Relaxed structures: CdIn2GeO6

Hydrostatic pressure was applied to CdIn2GeO6. The atoms and the lattice relaxed at each pressure.

CdIn2GeO6 (P-6m2), unstable to distortion according to a learned potential, relaxed in r2SCAN (VASP):
{"group": "P-6m2", "cell": {"a": 3.494, "c": 12.424}, "sites": [["Cd", "1c", "1/3", "2/3", 0], ["Ge", "1f", "2/3", "1/3", 0.5], ["In", "2g", 0, 0, 0.2556], ["O", "1a", 0, 0, 0], ["O", "1b", 0, 0, 0.5], ["O", "2h", "1/3", "2/3", 0.2002], ["O", "2i", "2/3", "1/3", 0.3569]]}

CdIn2GeO6 (P-6m2), unstable to distortion according to a learned potential, relaxed in PBEsol (Quantum ESPRESSO):
{"group": "P-6m2", "cell": {"a": 3.479, "c": 12.405}, "sites": [["Cd", "1c", "1/3", "2/3", 0], ["Ge", "1f", "2/3", "1/3", 0.5], ["In", "2g", 0, 0, 0.2556], ["O", "1a", 0, 0, 0], ["O", "1b", 0, 0, 0.5], ["O", "2h", "1/3", "2/3", 0.1991], ["O", "2i", "2/3", "1/3", 0.356]]}

CdIn2GeO6 (P-6m2), at 2.5 GPa, relaxed in r2SCAN (VASP):
{"group": "P-6m2", "cell": {"a": 3.484, "c": 12.259}, "sites": [["Cd", "1c", "1/3", "2/3", 0], ["Ge", "1f", "2/3", "1/3", 0.5], ["In", "2g", 0, 0, 0.2538], ["O", "1a", 0, 0, 0], ["O", "1b", 0, 0, 0.5], ["O", "2h", "1/3", "2/3", 0.1985], ["O", "2i", "2/3", "1/3", 0.3554]]}

CdIn2GeO6 (P-6m2), at 2.5 GPa, relaxed in PBEsol (Quantum ESPRESSO):
{"group": "P-6m2", "cell": {"a": 3.468, "c": 12.234}, "sites": [["Cd", "1c", "1/3", "2/3", 0], ["Ge", "1f", "2/3", "1/3", 0.5], ["In", "2g", 0, 0, 0.2537], ["O", "1a", 0, 0, 0], ["O", "1b", 0, 0, 0.5], ["O", "2h", "1/3", "2/3", 0.1975], ["O", "2i", "2/3", "1/3", 0.3544]]}

CdIn2GeO6 (P-6m2), at 2.5 GPa, relaxed in LDA (VASP):
{"group": "P-6m2", "cell": {"a": 3.452, "c": 12.075}, "sites": [["Cd", "1c", "1/3", "2/3", 0], ["Ge", "1f", "2/3", "1/3", 0.5], ["In", "2g", 0, 0, 0.2524], ["O", "1a", 0, 0, 0], ["O", "1b", 0, 0, 0.5], ["O", "2h", "1/3", "2/3", 0.1963], ["O", "2i", "2/3", "1/3", 0.3534]]}

CdIn2GeO6 (P-6m2), at 5 GPa, relaxed in r2SCAN (VASP):
{"group": "P-6m2", "cell": {"a": 3.473, "c": 12.123}, "sites": [["Cd", "1c", "1/3", "2/3", 0], ["Ge", "1f", "2/3", "1/3", 0.5], ["In", "2g", 0, 0, 0.2523], ["O", "1a", 0, 0, 0], ["O", "1b", 0, 0, 0.5], ["O", "2h", "1/3", "2/3", 0.1974], ["O", "2i", "2/3", "1/3", 0.3543]]}

CdIn2GeO6 (P-6m2), at 5 GPa, relaxed in PBEsol (Quantum ESPRESSO):
{"group": "P-6m2", "cell": {"a": 3.458, "c": 12.096}, "sites": [["Cd", "1c", "1/3", "2/3", 0], ["Ge", "1f", "2/3", "1/3", 0.5], ["In", "2g", 0, 0, 0.2523], ["O", "1a", 0, 0, 0], ["O", "1b", 0, 0, 0.5], ["O", "2h", "1/3", "2/3", 0.1964], ["O", "2i", "2/3", "1/3", 0.3532]]}

CdIn2GeO6 (P-6m2), at 5 GPa, relaxed in LDA (VASP):
{"group": "P-6m2", "cell": {"a": 3.442, "c": 11.958}, "sites": [["Cd", "1c", "1/3", "2/3", 0], ["Ge", "1f", "2/3", "1/3", 0.5], ["In", "2g", 0, 0, 0.2513], ["O", "1a", 0, 0, 0], ["O", "1b", 0, 0, 0.5], ["O", "2h", "1/3", "2/3", 0.1955], ["O", "2i", "2/3", "1/3", 0.3524]]}

CdIn2GeO6 (P-6m2), at 7.5 GPa, relaxed in r2SCAN (VASP):
{"group": "P-6m2", "cell": {"a": 3.463, "c": 12.007}, "sites": [["Cd", "1c", "1/3", "2/3", 0], ["Ge", "1f", "2/3", "1/3", 0.5], ["In", "2g", 0, 0, 0.2512], ["O", "1a", 0, 0, 0], ["O", "1b", 0, 0, 0.5], ["O", "2h", "1/3", "2/3", 0.1966], ["O", "2i", "2/3", "1/3", 0.3533]]}

CdIn2GeO6 (P-6m2), at 7.5 GPa, relaxed in PBEsol (Quantum ESPRESSO):
{"group": "P-6m2", "cell": {"a": 3.448, "c": 11.977}, "sites": [["Cd", "1c", "1/3", "2/3", 0], ["Ge", "1f", "2/3", "1/3", 0.5], ["In", "2g", 0, 0, 0.2512], ["O", "1a", 0, 0, 0], ["O", "1b", 0, 0, 0.5], ["O", "2h", "1/3", "2/3", 0.1957], ["O", "2i", "2/3", "1/3", 0.3522]]}

CdIn2GeO6 (P-6m2), at 7.5 GPa, relaxed in LDA (VASP):
{"group": "P-6m2", "cell": {"a": 3.433, "c": 11.853}, "sites": [["Cd", "1c", "1/3", "2/3", 0], ["Ge", "1f", "2/3", "1/3", 0.5], ["In", "2g", 0, 0, 0.2504], ["O", "1a", 0, 0, 0], ["O", "1b", 0, 0, 0.5], ["O", "2h", "1/3", "2/3", 0.195], ["O", "2i", "2/3", "1/3", 0.3515]]}

CdIn2GeO6 (P-6m2), at 10 GPa, relaxed in r2SCAN (VASP):
{"group": "P-6m2", "cell": {"a": 3.454, "c": 11.904}, "sites": [["Cd", "1c", "1/3", "2/3", 0], ["Ge", "1f", "2/3", "1/3", 0.5], ["In", "2g", 0, 0, 0.2503], ["O", "1a", 0, 0, 0], ["O", "1b", 0, 0, 0.5], ["O", "2h", "1/3", "2/3", 0.196], ["O", "2i", "2/3", "1/3", 0.3525]]}

CdIn2GeO6 (P-6m2), at 10 GPa, relaxed in PBEsol (Quantum ESPRESSO):
{"group": "P-6m2", "cell": {"a": 3.438, "c": 11.872}, "sites": [["Cd", "1c", "1/3", "2/3", 0], ["Ge", "1f", "2/3", "1/3", 0.5], ["In", "2g", 0, 0, 0.2503], ["O", "1a", 0, 0, 0], ["O", "1b", 0, 0, 0.5], ["O", "2h", "1/3", "2/3", 0.1951], ["O", "2i", "2/3", "1/3", 0.3514]]}

CdIn2GeO6 (P-6m2), at 10 GPa, relaxed in LDA (VASP):
{"group": "P-6m2", "cell": {"a": 3.424, "c": 11.757}, "sites": [["Cd", "1c", "1/3", "2/3", 0], ["Ge", "1f", "2/3", "1/3", 0.5], ["In", "2g", 0, 0, 0.2496], ["O", "1a", 0, 0, 0], ["O", "1b", 0, 0, 0.5], ["O", "2h", "1/3", "2/3", 0.1945], ["O", "2i", "2/3", "1/3", 0.3507]]}
